Relaxed structures: In2GaP3

In In2GaP3, a fraction x of the P atoms was replaced by Sb. Every composition used one cell of 24 atoms with 12 of these sites, and the atoms and the lattice relaxed.

In2GaP3 (P-4m2), relaxed in r2SCAN:
{"group": "P-4m2", "cell": {"a": 4.059, "c": 17.365}, "sites": [["Ga", "2f", 0.5, 0.5, 0.1624], ["In", "1a", 0, 0, 0], ["In", "1c", 0.5, 0.5, 0.5], ["In", "2e", 0, 0, 0.3249], ["P", "2g", 0, 0.5, 0.0881], ["P", "2g", 0, 0.5, 0.4124], ["P", "2g", 0, 0.5, 0.7633]]}

In2GaP3 (P-4m2), relaxed in r2SCAN+rVV10:
{"group": "P-4m2", "cell": {"a": 4.045, "c": 17.31}, "sites": [["Ga", "2f", 0.5, 0.5, 0.1624], ["In", "1a", 0, 0, 0], ["In", "1c", 0.5, 0.5, 0.5], ["In", "2e", 0, 0, 0.3248], ["P", "2g", 0, 0.5, 0.0881], ["P", "2g", 0, 0.5, 0.4124], ["P", "2g", 0, 0.5, 0.7634]]}

In4Ga2SbP5 (C2), relaxed in PBEsol:
{"group": "C2", "cell": {"a": 8.232, "b": 35.125, "c": 5.828, "beta": 134.92}, "sites": [["Ga", "4c", 0.232, 0.1661, 0.469], ["Ga", "4c", 0.2497, 0.8313, 0.4907], ["In", "4c", 0.2313, 0.0029, 0.4924], ["In", "4c", 0.238, 0.253, 0.0058], ["In", "4c", 0.2384, 0.9097, 0.9702], ["In", "4c", 0.2398, 0.5874, 0.9908], ["P", "2a", 0, 0.0463, 0], ["P", "2a", 0, 0.2058, 0], ["P", "2a", 0, 0.366, 0], ["P", "2a", 0, 0.5438, 0], ["P", "2a", 0, 0.8682, 0], ["P", "2b", 0, 0.1289, 0.5], ["P", "2b", 0, 0.2944, 0.5], ["P", "2b", 0, 0.6309, 0.5], ["P", "2b", 0, 0.7963, 0.5], ["P", "2b", 0, 0.9562, 0.5], ["Sb", "2a", 0, 0.7062, 0], ["Sb", "2b", 0, 0.4562, 0.5]]}

In8Ga4Sb5P7 (C2), relaxed in PBEsol:
{"group": "C2", "cell": {"a": 8.438, "b": 36.081, "c": 5.99, "beta": 134.76}, "sites": [["Ga", "4c", 0.2334, 0.8299, 0.4765], ["Ga", "4c", 0.248, 0.6637, 0.5019], ["In", "4c", 0.2111, 0.5006, 0.4533], ["In", "4c", 0.2436, 0.9123, 0.0318], ["In", "4c", 0.244, 0.2556, 0.9935], ["In", "4c", 0.2458, 0.589, 0.0096], ["P", "2a", 0, 0.5463, 0], ["P", "2a", 0, 0.866, 0], ["P", "2b", 0, 0.1301, 0.5], ["P", "2b", 0, 0.2966, 0.5], ["P", "2b", 0, 0.4562, 0.5], ["P", "2b", 0, 0.6281, 0.5], ["P", "2b", 0, 0.7944, 0.5], ["Sb", "2a", 0, 0.0423, 0], ["Sb", "2a", 0, 0.2059, 0], ["Sb", "2a", 0, 0.3694, 0], ["Sb", "2a", 0, 0.7063, 0], ["Sb", "2b", 0, 0.9561, 0.5]]}

In8Ga4Sb5P7 (C2), relaxed in r2SCAN+rVV10:
{"group": "C2", "cell": {"a": 8.44, "b": 36.124, "c": 5.99, "beta": 134.78}, "sites": [["Ga", "4c", 0.2336, 0.8299, 0.4768], ["Ga", "4c", 0.2483, 0.6639, 0.5021], ["In", "4c", 0.2115, 0.5006, 0.454], ["In", "4c", 0.2436, 0.9122, 0.0313], ["In", "4c", 0.2443, 0.2554, 0.9938], ["In", "4c", 0.2457, 0.589, 0.0095], ["P", "2a", 0, 0.5462, 0], ["P", "2a", 0, 0.8659, 0], ["P", "2b", 0, 0.1302, 0.5], ["P", "2b", 0, 0.2965, 0.5], ["P", "2b", 0, 0.4562, 0.5], ["P", "2b", 0, 0.6282, 0.5], ["P", "2b", 0, 0.7945, 0.5], ["Sb", "2a", 0, 0.0425, 0], ["Sb", "2a", 0, 0.2059, 0], ["Sb", "2a", 0, 0.3694, 0], ["Sb", "2a", 0, 0.7063, 0], ["Sb", "2b", 0, 0.9561, 0.5]]}

In8Ga4Sb9P3 (Fmm2), relaxed in PBEsol:
{"group": "Fmm2", "cell": {"a": 8.767, "b": 8.808, "c": 37.324}, "sites": [["Ga", "8d", 0.2303, 0, 0.6665], ["Ga", "8d", 0.2308, 0, 0.3295], ["In", "8c", 0, 0.2317, 0.9153], ["In", "8c", 0, 0.2318, 0.2523], ["In", "8c", 0, 0.2328, 0.5892], ["In", "8d", 0.2326, 0, 0.9979], ["P", "4a", 0, 0, 0.2938], ["P", "4a", 0, 0, 0.6306], ["P", "4a", 0, 0, 0.9565], ["Sb", "4a", 0, 0, 0.1307], ["Sb", "4a", 0, 0, 0.4562], ["Sb", "4a", 0, 0, 0.7934], ["Sb", "8b", 0.25, 0.25, 0.0434], ["Sb", "8b", 0.25, 0.25, 0.2062], ["Sb", "8b", 0.25, 0.25, 0.3692]]}

In2GaSb3 (P-4m2), relaxed in r2SCAN:
{"group": "P-4m2", "cell": {"a": 4.532, "c": 19.31}, "sites": [["Ga", "2f", 0.5, 0.5, 0.1632], ["In", "1a", 0, 0, 0], ["In", "1c", 0.5, 0.5, 0.5], ["In", "2e", 0, 0, 0.3264], ["Sb", "2g", 0, 0.5, 0.0872], ["Sb", "2g", 0, 0.5, 0.4132], ["Sb", "2g", 0, 0.5, 0.7608]]}

In2GaSb3 (P-4m2), relaxed in PBEsol:
{"group": "P-4m2", "cell": {"a": 4.511, "c": 19.197}, "sites": [["Ga", "2f", 0.5, 0.5, 0.1632], ["In", "1a", 0, 0, 0], ["In", "1c", 0.5, 0.5, 0.5], ["In", "2e", 0, 0, 0.3264], ["Sb", "2g", 0, 0.5, 0.0871], ["Sb", "2g", 0, 0.5, 0.4132], ["Sb", "2g", 0, 0.5, 0.7608]]}

In2GaSb3 (P-4m2), relaxed in r2SCAN+rVV10:
{"group": "P-4m2", "cell": {"a": 4.508, "c": 19.208}, "sites": [["Ga", "2f", 0.5, 0.5, 0.1631], ["In", "1a", 0, 0, 0], ["In", "1c", 0.5, 0.5, 0.5], ["In", "2e", 0, 0, 0.3263], ["Sb", "2g", 0, 0.5, 0.0872], ["Sb", "2g", 0, 0.5, 0.4131], ["Sb", "2g", 0, 0.5, 0.7609]]}
